AuGaSn2O6 (R3)

This crystal was built from CuGaSn2O6 (R3; itself made from CdSnO3 by substitution) by replacing Cu by Au.

Method
Structure relaxed by PBEsol in the program VASP. Relaxed separately: the machine-learned potential SevenNet-0.

Computing times, on virtual CPUs of a shared server
Method | k-points | One run
PBEsol (VASP) | 7×7×7 | 2.4 min on 4 CPUs
SevenNet-0 | n/a | under 1 s on 1 CPU
One run is the wall time to compute the 10-atom cell from scratch, at fixed geometry with those k-points, plus any analysis of its bands, orbitals and charges, which differs between methods.

The density of states is a broadened average over interpolated bands, and can be 20% or more from the value at the Fermi level itself. The orbitals' densities at the program's own Fermi level add up to more than the PBEsol density of states. Two such values in three are over 10% too low, and some by half.

Structure
Trigonal, R3 (No. 146, hexagonal axes), with a = 5.437 Å, c = 14.022 Å
O 9b (0.3043, 0.2446, 0.2550), 9b (0.0022, 0.3529, 0.0925)
Au 3a (0, 0, 0.6019)
Ga 3a (0, 0, 0.3603)
Sn 3a (0, 0, 0.8461), 3a (0, 0, 0.1491)

Stability
At 0 K, SevenNet-0 finds no imaginary vibration in a supercell of 80 atoms.

Properties
Property | Method and value
Formation energy (eV/atom) | PBEsol gives −1.296, SevenNet-0 gives −1.230
Volume per atom (Å³) | PBEsol gives 11.97, SevenNet-0 gives 12.52
Bulk modulus (GPa) | SevenNet-0 gives 133
Density of states at E_F (states/eV per atom) | PBEsol gives 0.11

It has no band gap in PBEsol, and the states at the Fermi level are mainly Au d and O p.